Monoclinic Ba3SnTe3S from first principles

Ba3SnTe3S was built from Pb3SnS4 (R-3m; itself made from PbS by substitution) by replacing 75% of the S by Te in an ordered pattern, then replacing Pb by Ba.

Method
We optimised the atoms and lattice with plane-wave r2SCAN in VASP, keeping the symmetry. We then ran the hybrid HSE06 (VASP) on the result. For comparison we relaxed it with PBEsol (VASP).

Computing times, on virtual CPUs of a shared Intel Xeon server
Method | k-points | One run
r2SCAN (VASP) | 5×3×5 | 7 min on 16 CPUs
PBEsol (VASP) | 5×3×5 | 8.2 min on 8 CPUs
HSE06 (VASP) | 3×2×3 | 28 min on 16 CPUs
One run is the wall time to compute the 16-atom cell from scratch, at fixed geometry with those k-points, plus any analysis of its bands, orbitals and charges, which differs between methods.

Spin-orbit coupling is left out of the properties listed below, though the crystal holds Te. The formation energy's elemental references include the S8 molecule.

Properties
Band gap (eV): r2SCAN gives 1.47, HSE06 gives 1.78, PBEsol gives 1.26
Formation energy (eV/atom): r2SCAN gives −1.661, PBEsol gives −1.431
Volume per atom (Å³): r2SCAN gives 39.02, PBEsol gives 36.87
Harmonic-mean electron mass (m_e): r2SCAN gives 0.404, PBEsol gives 0.317

In r2SCAN the gap is indirect; the valence edge is mainly Te p and Sn s.

Stability
At 0 K, the machine-learned potential PET-OMAD-S finds a vibration that is very soft or unstable.

Structure
The crystal is monoclinic (Cm). Its primitive cell in POSCAR format:
Ba3SnTe3S
1.0
-4.7991 0 0
0 -8.3692 0.0378
2.3996 1.3239 15.5378
S Te Sn Ba
2 6 2 6
Direct
0.439 0.7905 0.878
0.684 0.5541 0.368
0.9459 0.3181 0.8917
0.3171 0.4317 0.6341
0.8123 0.9305 0.6246
0.1854 0.0593 0.3707
0.0539 0.693 0.1079
0.5562 0.1739 0.1123
0.0042 0.0249 0.0084
0.4911 0.5554 0.9821
0.3833 0.1052 0.7666
0.8837 0.6344 0.7675
0.2461 0.7288 0.4922
0.7498 0.2581 0.4995
0.1248 0.3858 0.2495
0.6234 0.8564 0.2467